Computed properties of BaNa4Y4 (I4/mmm)

BaNa4Y4 was derived from BaSr4Ca4 (I4/mmm) by replacing Ca by Y, then replacing Sr by Na.

Our DFT code relaxed the cell in PBEsol, with our DFT code's soft PAW datasets, plane waves to 420 eV, Gaussian smearing of 0.1 eV. A copy was also relaxed with the machine-learned potential PET-OMat-S.

Computing times, on virtual CPUs of a shared AMD EPYC server
Method | k-points | One run
PBEsol (our DFT code) | 6×6×6 | 35 s on 1 CPU
PET-OMat-S | n/a | under 1 s on 1 CPU
One run is the wall time to compute the 9-atom cell from scratch, at fixed geometry with those k-points, plus any analysis of its bands, orbitals and charges, which differs between methods.

The cell's proportions changed by 57% as it relaxed. A machine-learned potential finds that this structure, once disturbed, distorts and gains at least 32 meV per atom. The density of states is a broadened average over interpolated bands, and can be 20% or more from the value at the Fermi level itself.

The crystal is tetragonal (I4/mmm). Its primitive cell in JSON:
{"lattice_angstrom": [[-6.3408, 6.3408, 1.9007], [6.3408, -6.3408, 1.9007], [6.3408, 6.3408, -1.9007]], "species": ["Y", "Y", "Y", "Y", "Na", "Na", "Na", "Na", "Ba"], "fractional": [[0.3267, 0.3267, 0.6535], [0.6733, 0.6733, 0.3465], [0.3267, 0.6733, 0.0], [0.6733, 0.3267, 0.0], [0.0, 0.3368, 0.3368], [0.0, 0.6632, 0.6632], [0.3368, 0.0, 0.3368], [0.6632, 0.0, 0.6632], [0.0, 0.0, 0.0]]}

Property | PBEsol | PET-OMat-S
Formation energy (eV/atom) | 0.304 | 0.300
Volume per atom (Å³) | 33.96 | 35.67
Density of states at E_F (states/eV per atom) | 1.17 | n/a
Highest phonon at Γ (cm⁻¹) | 154 | 146

It has no band gap in PBEsol, and the states at the Fermi level are mainly Y d. r2SCAN in the program VASP has no result, as it relaxes the parent to another structure. r2SCAN in our DFT code has no result, as it relaxes the parent to another structure.

At 0 K, PBEsol finds a vibration that is very soft or unstable. In PBEsol it is unstable against its elements.